Relaxed structures: Pb3S2Se

In Pb3S2Se, every Pb atom was replaced by Cd, Sn or Hg. Each began in the structure of Pb3S2Se, and the atoms and the lattice relaxed within its symmetry.

Cd3S2Se (P-3m1), relaxed in PBE (VASP):
{"group": "P-3m1", "cell": {"a": 3.944, "c": 9.683}, "sites": [["Cd", "1b", 0, 0, 0.5], ["Cd", "2d", "1/3", "2/3", 0.8243], ["S", "2d", "1/3", "2/3", 0.3379], ["Se", "1a", 0, 0, 0]]}

Sn3S2Se (P-3m1), unstable to distortion according to a learned potential, relaxed in PBE (VASP):
{"group": "P-3m1", "cell": {"a": 4.185, "c": 10.249}, "sites": [["S", "2d", "1/3", "2/3", 0.3378], ["Se", "1a", 0, 0, 0], ["Sn", "1b", 0, 0, 0.5], ["Sn", "2d", "1/3", "2/3", 0.8242]]}

Hg3S2Se (P-3m1), unstable to distortion according to a learned potential, relaxed in PBE (VASP):
{"group": "P-3m1", "cell": {"a": 3.991, "c": 9.832}, "sites": [["Hg", "1b", 0, 0, 0.5], ["Hg", "2d", "1/3", "2/3", 0.824], ["S", "2d", "1/3", "2/3", 0.3375], ["Se", "1a", 0, 0, 0]]}

Hg3S2Se (P-3m1), held on the lattice of Pb3S2Se, relaxed in PBE (VASP):
{"group": "P-3m1", "cell": {"a": 4.297, "c": 10.526}, "sites": [["Hg", "1b", 0, 0, 0.5], ["Hg", "2d", "1/3", "2/3", 0.8238], ["S", "2d", "1/3", "2/3", 0.3365], ["Se", "1a", 0, 0, 0]]}
